Relaxed structures: ZrTi2N3

In ZrTi2N3, one Zr atom in 4 was replaced by Hf, Ta or Bi. All runs used one cell of 24 atoms, in which the atoms and the lattice relaxed.

Hf substituting for Zr in ZrTi2N3 (P-3m1), 1 in 4, relaxed in r2SCAN (VASP):
{"group": "P-3m1", "cell": {"a": 6.175, "c": 7.519}, "sites": [["Hf", "1a", 0, 0, 0], ["N", "1b", 0, 0, 0.5], ["N", "2d", "1/3", "2/3", 0.817], ["N", "3f", 0, 0.5, 0.5], ["N", "6i", 0.1641, 0.3283, 0.1797], ["Ti", "2d", "1/3", "2/3", 0.3412], ["Ti", "6i", 0.1671, 0.3341, 0.6583], ["Zr", "3e", 0, 0.5, 0]]}

Ta substituting for Zr in ZrTi2N3 (P-3m1), 1 in 4, relaxed in r2SCAN (VASP):
{"group": "P-3m1", "cell": {"a": 6.146, "c": 7.532}, "sites": [["N", "1b", 0, 0, 0.5], ["N", "2d", "1/3", "2/3", 0.817], ["N", "3f", 0, 0.5, 0.5], ["N", "6i", 0.1637, 0.3274, 0.1799], ["Ta", "1a", 0, 0, 0], ["Ti", "2d", "1/3", "2/3", 0.3419], ["Ti", "6i", 0.1656, 0.3312, 0.6601], ["Zr", "3e", 0, 0.5, 0]]}

Ta substituting for Zr in ZrTi2N3 (P-3m1), 1 in 4, relaxed in PBEsol (VASP):
{"group": "P-3m1", "cell": {"a": 6.1, "c": 7.473}, "sites": [["N", "1b", 0, 0, 0.5], ["N", "2d", "1/3", "2/3", 0.8164], ["N", "3f", 0, 0.5, 0.5], ["N", "6i", 0.1636, 0.3271, 0.1803], ["Ta", "1a", 0, 0, 0], ["Ti", "2d", "1/3", "2/3", 0.3414], ["Ti", "6i", 0.1658, 0.3317, 0.6595], ["Zr", "3e", 0, 0.5, 0]]}

Bi substituting for Zr in ZrTi2N3 (P-3m1), 1 in 4, relaxed in r2SCAN (VASP):
{"group": "P-3m1", "cell": {"a": 6.243, "c": 7.627}, "sites": [["Bi", "1a", 0, 0, 0], ["N", "1b", 0, 0, 0.5], ["N", "2d", "1/3", "2/3", 0.8195], ["N", "3f", 0, 0.5, 0.5], ["N", "6i", 0.1734, 0.3468, 0.1896], ["Ti", "2d", "1/3", "2/3", 0.351], ["Ti", "6i", 0.1718, 0.3435, 0.6549], ["Zr", "3e", 0, 0.5, 0]]}

Bi substituting for Zr in ZrTi2N3 (P-3m1), 1 in 4, relaxed in PBEsol (VASP):
{"group": "P-3m1", "cell": {"a": 6.19, "c": 7.58}, "sites": [["Bi", "1a", 0, 0, 0], ["N", "1b", 0, 0, 0.5], ["N", "2d", "1/3", "2/3", 0.8186], ["N", "3f", 0, 0.5, 0.5], ["N", "6i", 0.1732, 0.3464, 0.1914], ["Ti", "2d", "1/3", "2/3", 0.3508], ["Ti", "6i", 0.1716, 0.3431, 0.655], ["Zr", "3e", 0, 0.5, 0]]}
